Relaxed structures: PtPdIn

Films of PtPdIn with (010) faces were cut to different thicknesses. Each has the bulk's composition, and bare surfaces. Indices refer to the conventional cell of the ordered crystal (C2/m). The in-plane lattice was held at the bulk's, and all atoms relaxed.

PtPdIn (C2/m), relaxed in PBEsol:
{"group": "C2/m", "cell": {"a": 8.701, "b": 4.108, "c": 5.633, "beta": 103.91}, "sites": [["In", "4i", 0.1552, 0.5, 0.304], ["Pd", "4i", 0.1709, 0.5, 0.8169], ["Pt", "2a", 0, 0, 0], ["Pt", "2c", 0, 0, 0.5]]}

The (010) surface of PtPdIn (C2/m), 4.1 Å film, relaxed in r2SCAN:
12
Lattice="5.6699 0.0051 0 -2.079 8.5059 0 0 0 15.0552" pbc="T T F"
In 1.403 1.463 6.343
In 2.188 7.048 6.343
Pd 4.272 1.498 6.501
Pd -0.681 7.013 6.501
Pt -1.04 4.253 6.747
Pt 1.795 4.256 6.779
Pt 0 0 8.308
Pt 2.835 0.003 8.276
Pd 0.358 2.76 8.554
Pd 3.233 5.751 8.554
In 3.227 2.795 8.713
In 0.364 5.716 8.713

The (010) surface of PtPdIn (C2/m), 4.1 Å film, relaxed in PBEsol:
12
Lattice="5.6325 -0.0061 0 -2.0821 8.4487 0 0 0 15.0552" pbc="T T F"
In 1.409 1.434 6.335
In 2.141 7.008 6.335
Pd 4.252 1.481 6.538
Pd -0.702 6.961 6.538
Pt -1.041 4.224 6.725
Pt 1.775 4.221 6.76
Pt 0 0 8.33
Pt 2.816 -0.003 8.295
Pd 0.339 2.737 8.518
Pd 3.211 5.706 8.518
In 3.182 2.784 8.72
In 0.368 5.658 8.72

The (010) surface of PtPdIn (C2/m), 6.2 Å film, relaxed in r2SCAN:
18
Lattice="5.6699 0.0051 0 -2.079 8.5059 0 0 0 17.1104" pbc="T T F"
In 1.449 1.428 6.386
In 2.142 7.084 6.386
Pt -1.04 4.253 6.547
Pd 4.314 1.387 6.616
Pt 1.795 4.256 6.619
Pd -0.724 7.124 6.616
Pt 0 0 8.555
Pt 2.835 0.003 8.555
Pd 0.38 2.712 8.555
In 3.277 2.997 8.555
In 0.314 5.514 8.555
Pd 3.211 5.799 8.555
Pd 4.314 1.387 10.494
Pt 1.795 4.256 10.491
Pd -0.724 7.124 10.494
Pt -1.04 4.253 10.563
In 1.449 1.428 10.724
In 2.142 7.084 10.724

The (010) surface of PtPdIn (C2/m), 6.2 Å film, relaxed in PBEsol:
18
Lattice="5.6325 -0.0061 0 -2.0821 8.4487 0 0 0 17.1104" pbc="T T F"
In 1.442 1.41 6.389
In 2.109 7.032 6.389
Pd 4.292 1.378 6.633
Pt -1.041 4.224 6.559
Pt 1.775 4.221 6.625
Pd -0.741 7.065 6.633
Pt 0 0 8.555
Pt 2.816 -0.003 8.555
Pd 0.363 2.698 8.555
In 3.233 2.956 8.555
In 0.318 5.486 8.555
Pd 3.187 5.745 8.555
Pd 4.292 1.378 10.478
Pt 1.775 4.221 10.485
Pd -0.741 7.065 10.478
Pt -1.041 4.224 10.552
In 1.442 1.41 10.722
In 2.109 7.032 10.722

The (010) surface of PtPdIn (C2/m), 8.2 Å film, relaxed in r2SCAN:
24
Lattice="5.6699 0.0051 0 -2.079 8.5059 0 0 0 19.1657" pbc="T T F"
In 1.383 1.447 6.384
In 2.208 7.064 6.384
Pd 4.237 1.422 6.568
Pt -1.04 4.253 6.589
Pt 1.795 4.256 6.635
Pd -0.646 7.089 6.568
Pt 0 0 8.448
Pt 2.835 0.003 8.507
Pd 0.344 2.78 8.617
In 3.232 2.975 8.577
In 0.359 5.536 8.577
Pd 3.247 5.731 8.617
Pd 4.286 1.478 10.549
Pd -0.695 7.033 10.549
In 1.398 1.283 10.589
In 2.192 7.228 10.589
Pt -1.04 4.253 10.718
Pt 1.795 4.256 10.659
Pt 2.835 0.003 12.531
Pt 0 0 12.577
Pd 0.393 2.836 12.598
Pd 3.198 5.675 12.598
In 3.247 2.811 12.782
In 0.344 5.7 12.782

The (010) surface of PtPdIn (C2/m), 8.2 Å film, relaxed in PBEsol:
24
Lattice="5.6325 -0.0061 0 -2.0821 8.4487 0 0 0 19.1657" pbc="T T F"
In 1.382 1.428 6.388
In 2.168 7.014 6.388
Pd 4.222 1.41 6.597
Pt -1.041 4.224 6.599
Pt 1.775 4.221 6.644
Pd -0.672 7.033 6.597
Pt 0 0 8.464
Pt 2.816 -0.003 8.515
Pd 0.326 2.762 8.612
In 3.194 2.937 8.586
In 0.357 5.505 8.586
Pd 3.224 5.68 8.612
In 1.398 1.281 10.58
Pd 4.265 1.456 10.554
Pd -0.715 6.987 10.554
In 2.153 7.162 10.58
Pt -1.041 4.224 10.701
Pt 1.775 4.221 10.651
Pt 2.816 -0.003 12.521
Pt 0 0 12.567
Pd 0.369 2.809 12.569
Pd 3.181 5.634 12.569
In 3.209 2.79 12.777
In 0.341 5.653 12.777
